La2TaPt4Si3 (P-4m2)

This crystal was built from Ca2TaIr4Si3 (P-4m2) by replacing Ir by Pt, then replacing Ca by La.

How was it computed?
Our DFT code relaxed the cell in r2SCAN, with our DFT code's soft PAW datasets, plane waves to 500 eV, Gaussian smearing of 0.1 eV. A copy was also relaxed with the hybrid HSE06 (our DFT code), PBEsol (our DFT code) and the machine-learned potential PET-OMat-S.

Computing times, on virtual CPUs of a shared AMD EPYC server
Method | k-points | One run
r2SCAN (our DFT code) | 8×8×3 | 57 s on 1 CPU
r2SCAN (VASP) | 8×8×3 | not given
PBEsol (our DFT code) | 8×8×3 | 41 s on 1 CPU
r2SCAN+SOC (our DFT code) | 8×8×3 | 1.9 min on 2 CPUs
HSE06 (our DFT code) | 8×8×3 | 72 s on 6 CPUs
PET-OMat-S | n/a | under 1 s on 1 CPU
One run is the wall time to compute the 10-atom cell from scratch, at fixed geometry with those k-points, plus any analysis of its bands, orbitals and charges, which differs between methods.

HSE06 tends to make a metal's bands too wide and its moments too large, so a GGA is often nearer to measurement. The density of states is a broadened average over interpolated bands, and can be 20% or more from the value at the Fermi level itself.

Where are the atoms?
data_La2TaPt4Si3
_symmetry_space_group_name_H-M 'P-4m2'
_symmetry_Int_Tables_number 115
_cell_length_a 4.317
_cell_length_b 4.317
_cell_length_c 10.186
_cell_angle_alpha 90
_cell_angle_beta 90
_cell_angle_gamma 90
loop_
_atom_site_label
_atom_site_fract_x
_atom_site_fract_y
_atom_site_fract_z
Si1 0.5 0.5 0
Si2 0.5 0 0.3746
La1 0 0.5 0.2549
Ta1 0 0 0
Pt1 0.5 0.5 0.5
Pt2 0 0 0.5
Pt3 0.5 0 0.1341

What does the calculation predict?
Property | r2SCAN | HSE06 | PBEsol | PET-OMat-S
Formation energy (eV/atom) | −1.067 | −1.126 | −1.015 | −0.995
Volume per atom (Å³) | 18.98 | 18.83 | 18.58 | 19.19
Bulk modulus (GPa) | 157 | n/a | 161 | 141
Density of states at E_F (states/eV per atom) | 0.57 | 0.48 | 0.61 | n/a
Shear modulus (GPa) | 54 | n/a | 51 | 45
Debye temperature from elasticity (K) | 271 | n/a | 263 | 248

It has no band gap in r2SCAN. It has none in HSE06 either.

What is known of its stability?
At 0 K, PBEsol finds no imaginary vibration at the zone centre.